Relaxed structures: TiS2

Films of TiS2 with (001) faces were cut to different thicknesses. Each has the bulk's composition, and bare surfaces. The in-plane lattice was held at the bulk's, and all atoms relaxed.

The (001) surface of TiS2 (Fd-3m), 4.9 Å film, relaxed in PBE (VASP):
12
Lattice="6.9414 0 0 0 6.9414 0 0 0 15.4975" pbc="T T F"
S 1.591 0 6.387
S 5.35 0 6.387
S 1.635 3.471 6.399
S 5.307 3.471 6.399
Ti 0 1.914 6.834
Ti 0 5.027 6.834
Ti 1.914 0 8.663
Ti 5.027 0 8.663
S 0 1.591 9.111
S 3.471 1.635 9.098
S 3.471 5.307 9.098
S 0 5.35 9.111

The (001) surface of TiS2 (Fd-3m), 7.4 Å film, relaxed in PBE (VASP):
18
Lattice="6.9414 0 0 0 6.9414 0 0 0 17.9516" pbc="T T F"
S 1.614 3.471 6.314
S 5.328 3.471 6.314
S 1.617 0 6.557
S 5.325 0 6.557
Ti 0 1.874 6.784
Ti 0 5.067 6.784
S 3.471 1.726 8.862
S 3.471 5.215 8.862
Ti 1.735 0 8.976
Ti 5.206 0 8.976
S 0 1.726 9.089
S 0 5.215 9.089
Ti 3.471 1.874 11.167
Ti 3.471 5.067 11.167
S 1.854 0 11.394
S 5.087 0 11.394
S 1.857 3.471 11.638
S 5.085 3.471 11.638

The (001) surface of TiS2 (Fd-3m), 9.8 Å film, relaxed in PBE (VASP):
24
Lattice="6.9414 0 0 0 6.9414 0 0 0 20.4058" pbc="T T F"
S 1.623 3.471 6.329
S 5.318 3.471 6.329
S 1.619 0 6.525
S 5.323 0 6.525
Ti 0 1.884 6.781
Ti 0 5.058 6.781
Ti 1.818 0 8.896
Ti 5.124 0 8.896
S 3.471 1.719 9.002
S 3.471 5.222 9.002
S 0 1.693 9.063
S 0 5.249 9.063
S 1.778 3.471 11.343
S 5.163 3.471 11.343
S 1.751 0 11.404
S 5.19 0 11.404
Ti 3.471 1.653 11.51
Ti 3.471 5.288 11.51
Ti 1.587 3.471 13.625
Ti 5.354 3.471 13.625
S 3.471 1.852 13.881
S 3.471 5.089 13.881
S 0 1.848 14.077
S 0 5.094 14.077
